Trigonal SrFe2Si2O8 from first principles

The starting structure is that of BaAl2Si2O8 (P-3), with Al replaced by Fe, and Ba replaced by Sr.

Method
VASP relaxed the atoms and the lattice in PBE+U, with PBE PAW potentials (O, Si, Fe_pv, Sr_sv), a 520 eV cutoff, Gaussian smearing of 0.05 eV, U = 5.3 eV on Fe d and 5×5×3 k-points along the computed cell's own vectors. r2SCAN was run once at that geometry, with no U, from the same starting spins. The spins are collinear and spin–orbit coupling is left out, so no moment has an orbital part. An atom's moment is the part within a sphere round it, so the atoms' moments needn't add up to the cell's. In a test, such moments on V to Ni lay typically 0.2 to 0.4 μB from measured ordered moments. In a test, a search of spin orders like the one below ended with antiparallel spins for three in four known antiferromagnets, and with parallel ones for seven in eight ferromagnets.

Computing times, on virtual CPUs of a shared server
Method | k-points | Work | Runs | Total CPU time
PBE+U (VASP) | 5×5×3 | 1 cell of 13 atoms, relaxed | 6 | 55 min
r2SCAN (VASP) | 5×5×3 | 1 cell of 13 atoms, fixed geometry | 1 | 8.1 min
A total includes any relaxation, mostly from another method's geometry, and further runs for band edges, spin states, other properties or references, whose cells and meshes can differ.

The PBE+U formation energy is against the pure elements, each relaxed by the same method but with no U on Fe. It includes the fitted corrections of Wang et al. (2021) that the Materials Project uses: −0.687 eV for each O and −2.256 eV for each Fe. In a test on known compounds, such values lay typically 0.05 eV per atom from measured enthalpies, and over 0.18 in one case of ten. It doesn't show whether the crystal is stable against other compounds.

Structure
The crystal is trigonal (P-3). Its 13-atom cell in POSCAR format:
SrFe2Si2O8
1.0
5.3618 0 0
-2.6809 4.6435 0
0 0 7.8682
O Si Fe Sr
8 2 2 1
Direct
0.6667 0.3333 0.4755
0.3333 0.6667 0.5245
0.5978 0.9756 0.8034
0.3777 0.4022 0.8034
0.0244 0.6223 0.8034
0.4022 0.0244 0.1966
0.6223 0.5978 0.1966
0.9756 0.3777 0.1966
0.6667 0.3333 0.2701
0.3333 0.6667 0.7299
0.6667 0.3333 0.7073
0.3333 0.6667 0.2927
0 0 0

Spin moments in μB, in the same order of atoms:
PBE+U: 0.15 −0.15 0.11 0.11 0.11 −0.11 −0.11 −0.11 0.00 0.00 4.27 −4.27 0.00
r2SCAN: 0.20 −0.20 0.14 0.14 0.14 −0.14 −0.14 −0.14 0.00 0.00 4.08 −4.08 0.00

Results
Property | Method and value
Net spin moment of the 13-atom cell | PBE+U gives 0.00 μB, r2SCAN gives 0.00 μB
Formation energy | PBE+U gives −2.720 eV/atom
Volume | PBE+U gives 15.07 Å³ per atom

In PBE+U the state given has antiparallel spins that cancel, and a gap at the computed k-points. Its spins started with sizes of 5 μB on Fe. The crystal was first relaxed from a start with parallel spins, and two other patterns of signs were then tried at that geometry. The lower lay 4 meV per atom of Fe below the first state, so it was relaxed in its turn and is the one given. The first had parallel spins, with a net moment of 10.00 μB for this cell. So small a difference leaves the true order open. The relaxation kept the symmetry of the atoms and their starting spins. Any distortions of under 0.02 Å were then averaged out.